Relaxed structures: Zn3Sb2

In Zn3Sb2, every Sb atom was replaced by As or Bi. Each began in the structure of Zn3Sb2, and the atoms and the lattice relaxed within its symmetry.

Zn3Sb2 (P-3m1), relaxed in PBEsol (VASP):
{"group": "P-3m1", "cell": {"a": 4.162, "c": 7.16}, "sites": [["Sb", "2d", "1/3", "2/3", 0.7807], ["Zn", "1a", 0, 0, 0], ["Zn", "2d", "1/3", "2/3", 0.4022]]}

Zn3Sb2 (P-3m1), relaxed in LDA (GPAW):
{"group": "P-3m1", "cell": {"a": 4.099, "c": 7.075}, "sites": [["Sb", "2d", "1/3", "2/3", 0.7804], ["Zn", "1a", 0, 0, 0], ["Zn", "2d", "1/3", "2/3", 0.4033]]}

Zn3As2 (P-3m1), unstable to distortion according to a learned potential, relaxed in PBEsol (VASP):
{"group": "P-3m1", "cell": {"a": 3.961, "c": 6.601}, "sites": [["As", "2d", "1/3", "2/3", 0.7768], ["Zn", "1a", 0, 0, 0], ["Zn", "2d", "1/3", "2/3", 0.3849]]}

Zn3As2 (P-3m1), unstable to distortion according to a learned potential, relaxed in LDA (GPAW):
{"group": "P-3m1", "cell": {"a": 3.905, "c": 6.53}, "sites": [["As", "2d", "1/3", "2/3", 0.7769], ["Zn", "1a", 0, 0, 0], ["Zn", "2d", "1/3", "2/3", 0.3868]]}

Zn3As2 (P-3m1), unstable to distortion according to a learned potential, relaxed in r2SCAN (VASP):
{"group": "P-3m1", "cell": {"a": 3.989, "c": 6.642}, "sites": [["As", "2d", "1/3", "2/3", 0.7718], ["Zn", "1a", 0, 0, 0], ["Zn", "2d", "1/3", "2/3", 0.3813]]}

Zn3Bi2 (P-3m1), relaxed in LDA (GPAW):
{"group": "P-3m1", "cell": {"a": 4.185, "c": 7.384}, "sites": [["Bi", "2d", "1/3", "2/3", 0.7844], ["Zn", "1a", 0, 0, 0], ["Zn", "2d", "1/3", "2/3", 0.4123]]}

Zn3Bi2 (P-3m1), relaxed in r2SCAN (VASP):
{"group": "P-3m1", "cell": {"a": 4.309, "c": 7.481}, "sites": [["Bi", "2d", "1/3", "2/3", 0.7802], ["Zn", "1a", 0, 0, 0], ["Zn", "2d", "1/3", "2/3", 0.4073]]}

Zn3As2 (P-3m1), held on the lattice of Zn3Sb2, relaxed in PBEsol (VASP):
{"group": "P-3m1", "cell": {"a": 4.162, "c": 7.16}, "sites": [["As", "2d", "1/3", "2/3", 0.7584], ["Zn", "1a", 0, 0, 0], ["Zn", "2d", "1/3", "2/3", 0.3791]]}

Zn3As2 (P-3m1), held on the lattice of Zn3Sb2, relaxed in LDA (GPAW):
{"group": "P-3m1", "cell": {"a": 4.099, "c": 7.075}, "sites": [["As", "2d", "1/3", "2/3", 0.7589], ["Zn", "1a", 0, 0, 0], ["Zn", "2d", "1/3", "2/3", 0.3811]]}

Zn3As2 (P-3m1), held on the lattice of Zn3Sb2, relaxed in r2SCAN (VASP):
{"group": "P-3m1", "cell": {"a": 4.21, "c": 7.208}, "sites": [["As", "2d", "1/3", "2/3", 0.7538], ["Zn", "1a", 0, 0, 0], ["Zn", "2d", "1/3", "2/3", 0.3717]]}
